Relaxed structures: In4AlP4Sb

Hydrostatic pressure was applied to In4AlP4Sb. The atoms and the lattice relaxed at each pressure.

In4AlP4Sb (Imm2), at 1 GPa, relaxed in r2SCAN (VASP):
{"group": "Imm2", "cell": {"a": 4.182, "b": 4.183, "c": 29.532}, "sites": [["Al", "2a", 0, 0, 0.8456], ["In", "2a", 0, 0, 0.0571], ["In", "2a", 0, 0, 0.2548], ["In", "2a", 0, 0, 0.4365], ["In", "2a", 0, 0, 0.6561], ["P", "2b", 0, 0.5, 0.2054], ["P", "2b", 0, 0.5, 0.3865], ["P", "2b", 0, 0.5, 0.6066], ["P", "2b", 0, 0.5, 0.8047], ["Sb", "2b", 0, 0.5, 0.9968]]}

In4AlP4Sb (Imm2), at 1 GPa, relaxed in PBEsol (VASP):
{"group": "Imm2", "cell": {"a": 4.17, "b": 4.171, "c": 29.342}, "sites": [["Al", "2a", 0, 0, 0.8456], ["In", "2a", 0, 0, 0.0571], ["In", "2a", 0, 0, 0.2548], ["In", "2a", 0, 0, 0.4365], ["In", "2a", 0, 0, 0.6561], ["P", "2b", 0, 0.5, 0.2054], ["P", "2b", 0, 0.5, 0.3866], ["P", "2b", 0, 0.5, 0.6066], ["P", "2b", 0, 0.5, 0.8046], ["Sb", "2b", 0, 0.5, 0.9968]]}

In4AlP4Sb (Imm2), at 2 GPa, relaxed in r2SCAN (VASP):
{"group": "Imm2", "cell": {"a": 4.164, "b": 4.164, "c": 29.386}, "sites": [["Al", "2a", 0, 0, 0.8456], ["In", "2a", 0, 0, 0.0571], ["In", "2a", 0, 0, 0.2548], ["In", "2a", 0, 0, 0.4364], ["In", "2a", 0, 0, 0.6561], ["P", "2b", 0, 0.5, 0.2055], ["P", "2b", 0, 0.5, 0.3864], ["P", "2b", 0, 0.5, 0.6066], ["P", "2b", 0, 0.5, 0.8047], ["Sb", "2b", 0, 0.5, 0.9968]]}

In4AlP4Sb (Imm2), at 2 GPa, relaxed in PBEsol (VASP):
{"group": "Imm2", "cell": {"a": 4.152, "b": 4.152, "c": 29.184}, "sites": [["Al", "2b", 0, 0.5, 0.8455], ["In", "2b", 0, 0.5, 0.0572], ["In", "2b", 0, 0.5, 0.2548], ["In", "2b", 0, 0.5, 0.4364], ["In", "2b", 0, 0.5, 0.6561], ["P", "2a", 0, 0, 0.2054], ["P", "2a", 0, 0, 0.3865], ["P", "2a", 0, 0, 0.6066], ["P", "2a", 0, 0, 0.8046], ["Sb", "2a", 0, 0, 0.9968]]}

In4AlP4Sb (Imm2), at 4 GPa, relaxed in r2SCAN (VASP):
{"group": "Imm2", "cell": {"a": 4.131, "b": 4.131, "c": 29.113}, "sites": [["Al", "2a", 0, 0, 0.8455], ["In", "2a", 0, 0, 0.0571], ["In", "2a", 0, 0, 0.2549], ["In", "2a", 0, 0, 0.4363], ["In", "2a", 0, 0, 0.6561], ["P", "2b", 0, 0.5, 0.2055], ["P", "2b", 0, 0.5, 0.3863], ["P", "2b", 0, 0.5, 0.6066], ["P", "2b", 0, 0.5, 0.8049], ["Sb", "2b", 0, 0.5, 0.9967]]}

In4AlP4Sb (Imm2), at 4 GPa, relaxed in PBEsol (VASP):
{"group": "Imm2", "cell": {"a": 4.119, "b": 4.119, "c": 28.895}, "sites": [["Al", "2a", 0, 0, 0.8455], ["In", "2a", 0, 0, 0.0572], ["In", "2a", 0, 0, 0.2549], ["In", "2a", 0, 0, 0.4362], ["In", "2a", 0, 0, 0.6562], ["P", "2b", 0, 0.5, 0.2055], ["P", "2b", 0, 0.5, 0.3863], ["P", "2b", 0, 0.5, 0.6066], ["P", "2b", 0, 0.5, 0.8048], ["Sb", "2b", 0, 0.5, 0.9967]]}
